Ba4PtNi (C2/m)

This crystal was modelled from Ba4PtPd (C2/m) by replacing Pd by Ni.

The geometry is from r2SCAN (500 eV cutoff) under symmetry constraints. Values from PBEsol, the machine-learned potential PET-OMat-S and r2SCAN+rVV10 follow a separate relaxation.

Computing times, on virtual CPUs of a shared AMD EPYC server
Method | k-points | One run
r2SCAN | 8×5×8 | 2.1 min on 1 CPU
PBEsol | 8×5×8 | 80 s on 1 CPU
r2SCAN+rVV10 | 8×5×8 | 1.7 min on 1 CPU
HSE06 | 7×4×7 | 2.2 min on 8 CPUs
PET-OMat-S | n/a | under 1 s on 1 CPU
One run is the wall time to compute the 6-atom cell from scratch, at fixed geometry with those k-points, plus any analysis of its bands, orbitals and charges, which differs between methods.

The properties listed below are for a state with no moment on Ni. The density of states is a broadened average over interpolated bands, and can be 20% or more from the value at the Fermi level itself.

The crystal is monoclinic (C2/m). Its primitive cell in extended XYZ format, in Å:
6
Lattice="0 4.5289 0 -3.7057 0 6.9312 8.5053 -2.2644 0.1212" pbc="T T T"
Ni 0 0 0
Ba -1.002 0 5.429
Ba 5.802 2.264 1.623
Ba 3.934 0 5.118
Ba 0.865 2.264 1.934
Pt -1.853 2.264 3.466

Property | Method and value
Formation energy (eV/atom) | r2SCAN gives −0.314, PBEsol gives −0.273, PET-OMat-S gives −0.281, r2SCAN+rVV10 gives −0.275
Volume per atom (Å³) | r2SCAN gives 44.84, PBEsol gives 41.25, PET-OMat-S gives 45.19, r2SCAN+rVV10 gives 43.30
Bulk modulus (GPa) | PET-OMat-S gives 12
Density of states at E_F (states/eV per atom) | r2SCAN gives 0.50, PBEsol gives 0.48, r2SCAN+rVV10 gives 0.49
Highest phonon at Γ (cm⁻¹) | PBEsol gives 111, PET-OMat-S gives 112

It has no band gap in r2SCAN, and the states at the Fermi level are mainly Ba s and Ba d. It has none in HSE06 either.

At 0 K, PBEsol finds no imaginary vibration at the zone centre.